Relaxed structures: Pb2SnSTe2

In Pb2SnSTe2, one S atom in 4 was replaced by N, P or Se. All runs used one cell of 24 atoms, in which the atoms and the lattice relaxed.

Pb2SnSTe2 (P-3m1), relaxed in r2SCAN (our DFT code):
{"group": "P-3m1", "cell": {"a": 4.452, "c": 10.89}, "sites": [["Pb", "2d", "1/3", "2/3", 0.6473], ["S", "1b", 0, 0, 0.5], ["Sn", "1a", 0, 0, 0], ["Te", "2d", "1/3", "2/3", 0.1705]]}

Pb2SnSTe2 (P-3m1), relaxed in HISS+SOC (our DFT code):
{"group": "P-3m1", "cell": {"a": 4.423, "c": 10.821}, "sites": [["Pb", "2d", "1/3", "2/3", 0.6473], ["S", "1b", 0, 0, 0.5], ["Sn", "1a", 0, 0, 0], ["Te", "2d", "1/3", "2/3", 0.1701]]}

N substituting for S in Pb2SnSTe2 (P-3m1), 1 in 4, relaxed in r2SCAN (our DFT code):
24
Lattice="8.7739 0.0121 0.0413 -4.3765 7.6045 -0.0413 0.0522 -0.0302 11.0319" pbc="T T T"
Sn 2.174 3.819 0.048
Sn -2.084 3.894 0.09
Sn -0.019 7.469 0.09
Te 6.573 1.279 1.785
Te 0.014 5.067 1.826
Te 2.21 1.203 1.886
Te 4.458 5.096 1.886
Pb 4.37 2.551 3.91
Pb -0.103 2.266 3.998
Pb 2.381 6.568 3.998
Pb -2.814 6.699 4.22
N 8.429 0.208 5.127
S 2.29 3.752 5.542
S 4.521 0.035 5.552
S 6.625 3.679 5.552
Pb 6.927 1.075 6.935
Pb 0.026 5.06 6.981
Pb 2.404 1.335 7.266
Pb 4.44 4.863 7.266
Te 0.105 2.533 9.148
Te 4.535 2.456 9.072
Te -2.1 6.287 9.079
Te 2.254 6.254 9.148
Sn 8.809 -0.011 10.953

N substituting for S in Pb2SnSTe2 (P-3m1), 1 in 4, relaxed in PBEsol (our DFT code):
24
Lattice="8.602 0.0305 0.0129 -4.2746 7.4648 -0.0129 0.0161 -0.0093 10.8782" pbc="T T T"
Sn 2.151 3.752 0.049
Sn -2.039 3.805 0.091
Sn 0.01 7.354 0.091
Te 2.131 1.218 1.819
Te 6.434 1.279 1.782
Te 4.335 5.037 1.819
Te 0.006 4.99 1.891
Pb 4.304 2.509 3.847
Pb -0.034 2.199 3.989
Pb 2.403 6.421 3.989
Pb -2.568 6.477 4.164
N 8.371 0.161 5.152
S 4.321 0.06 5.412
S 2.187 3.731 5.424
S 6.433 3.718 5.412
Pb 6.769 1.085 6.857
Pb 0.023 4.98 6.923
Pb 2.273 1.301 7.11
Pb 4.335 4.871 7.11
Te 4.399 2.454 8.941
Te 0.024 2.529 8.985
Te -2.107 6.21 8.967
Te 2.147 6.205 8.985
Sn 8.607 0.025 10.807

N substituting for S in Pb2SnSTe2 (P-3m1), 1 in 4, relaxed in LDA (CP2K):
24
Lattice="8.5266 0.0242 0.0222 -4.2423 7.3963 -0.0222 0.028 -0.0162 10.7351" pbc="T T T"
Sn 2.129 3.715 0.071
Sn -2.018 3.773 0.1
Sn 0.005 7.277 0.1
Te 2.117 1.2 1.803
Te 6.381 1.26 1.764
Te 4.301 4.983 1.803
Te 0.005 4.941 1.876
Pb 4.275 2.476 3.823
Pb -0.042 2.172 3.952
Pb 2.379 6.367 3.952
Pb -2.576 6.431 4.145
N 8.277 0.165 5.071
S 4.303 0.057 5.325
S 2.175 3.688 5.334
S 6.383 3.661 5.325
Pb 6.696 1.078 6.791
Pb 0.035 4.924 6.829
Pb 2.27 1.288 7.027
Pb 4.301 4.806 7.027
Te 4.372 2.42 8.795
Te 0.043 2.496 8.829
Te -2.079 6.144 8.805
Te 2.141 6.13 8.829
Sn 8.55 0.008 10.68

P substituting for S in Pb2SnSTe2 (P-3m1), 1 in 4, relaxed in r2SCAN (our DFT code):
{"group": "P-3m1", "cell": {"a": 8.799, "c": 11.024}, "sites": [["P", "1b", 0, 0, 0.5], ["Pb", "2d", "1/3", "2/3", 0.6466], ["Pb", "6i", 0.1628, 0.3257, 0.3559], ["S", "3f", 0, 0.5, 0.5], ["Sn", "1a", 0, 0, 0], ["Sn", "3e", 0, 0.5, 0], ["Te", "2d", "1/3", "2/3", 0.1664], ["Te", "6i", 0.167, 0.3339, 0.8304]]}

P substituting for S in Pb2SnSTe2 (P-3m1), 1 in 4, relaxed in PBEsol (our DFT code):
{"group": "P-3m1", "cell": {"a": 8.677, "c": 10.903}, "sites": [["P", "1b", 0, 0, 0.5], ["Pb", "2d", "1/3", "2/3", 0.6463], ["Pb", "6i", 0.1634, 0.3267, 0.3563], ["S", "3f", 0, 0.5, 0.5], ["Sn", "1a", 0, 0, 0], ["Sn", "3e", 0, 0.5, 0], ["Te", "2d", "1/3", "2/3", 0.1678], ["Te", "6i", 0.1669, 0.3338, 0.8298]]}

P substituting for S in Pb2SnSTe2 (P-3m1), 1 in 4, relaxed in LDA (CP2K):
{"group": "P-3m1", "cell": {"a": 8.638, "c": 10.616}, "sites": [["P", "1b", 0, 0, 0.5], ["Pb", "2d", "1/3", "2/3", 0.6453], ["Pb", "6i", 0.163, 0.326, 0.3565], ["S", "3f", 0, 0.5, 0.5], ["Sn", "1a", 0, 0, 0], ["Sn", "3e", 0, 0.5, 0], ["Te", "2d", "1/3", "2/3", 0.17], ["Te", "6i", 0.1669, 0.3338, 0.8282]]}

Se substituting for S in Pb2SnSTe2 (P-3m1), 1 in 4, relaxed in r2SCAN (our DFT code):
{"group": "P-3m1", "cell": {"a": 8.928, "c": 10.925}, "sites": [["Pb", "2d", "1/3", "2/3", 0.6481], ["Pb", "6i", 0.1695, 0.339, 0.3503], ["S", "3f", 0, 0.5, 0.5], ["Se", "1b", 0, 0, 0.5], ["Sn", "1a", 0, 0, 0], ["Sn", "3e", 0, 0.5, 0], ["Te", "2d", "1/3", "2/3", 0.1667], ["Te", "6i", 0.1666, 0.3333, 0.8295]]}

Se substituting for S in Pb2SnSTe2 (P-3m1), 1 in 4, relaxed in PBEsol (our DFT code):
{"group": "P-3m1", "cell": {"a": 8.809, "c": 10.789}, "sites": [["Pb", "2d", "1/3", "2/3", 0.6473], ["Pb", "6i", 0.1697, 0.3393, 0.3508], ["S", "3f", 0, 0.5, 0.5], ["Se", "1b", 0, 0, 0.5], ["Sn", "1a", 0, 0, 0], ["Sn", "3e", 0, 0.5, 0], ["Te", "2d", "1/3", "2/3", 0.1666], ["Te", "6i", 0.1666, 0.3332, 0.8292]]}

Se substituting for S in Pb2SnSTe2 (P-3m1), 1 in 4, relaxed in HISS+SOC (our DFT code):
{"group": "P-3m1", "cell": {"a": 8.873, "c": 10.85}, "sites": [["Pb", "2d", "1/3", "2/3", 0.6484], ["Pb", "6i", 0.1695, 0.339, 0.3504], ["S", "3f", 0, 0.5, 0.5], ["Se", "1b", 0, 0, 0.5], ["Sn", "1a", 0, 0, 0], ["Sn", "3e", 0, 0.5, 0], ["Te", "2d", "1/3", "2/3", 0.1666], ["Te", "6i", 0.1667, 0.3333, 0.83]]}

Se substituting for S in Pb2SnSTe2 (P-3m1), 1 in 4, relaxed in LDA (CP2K):
{"group": "P-3m1", "cell": {"a": 8.709, "c": 10.654}, "sites": [["Pb", "2d", "1/3", "2/3", 0.6459], ["Pb", "6i", 0.1695, 0.339, 0.3517], ["S", "3f", 0, 0.5, 0.5], ["Se", "1b", 0, 0, 0.5], ["Sn", "1a", 0, 0, 0], ["Sn", "3e", 0, 0.5, 0], ["Te", "2d", "1/3", "2/3", 0.1688], ["Te", "6i", 0.1667, 0.3334, 0.8272]]}
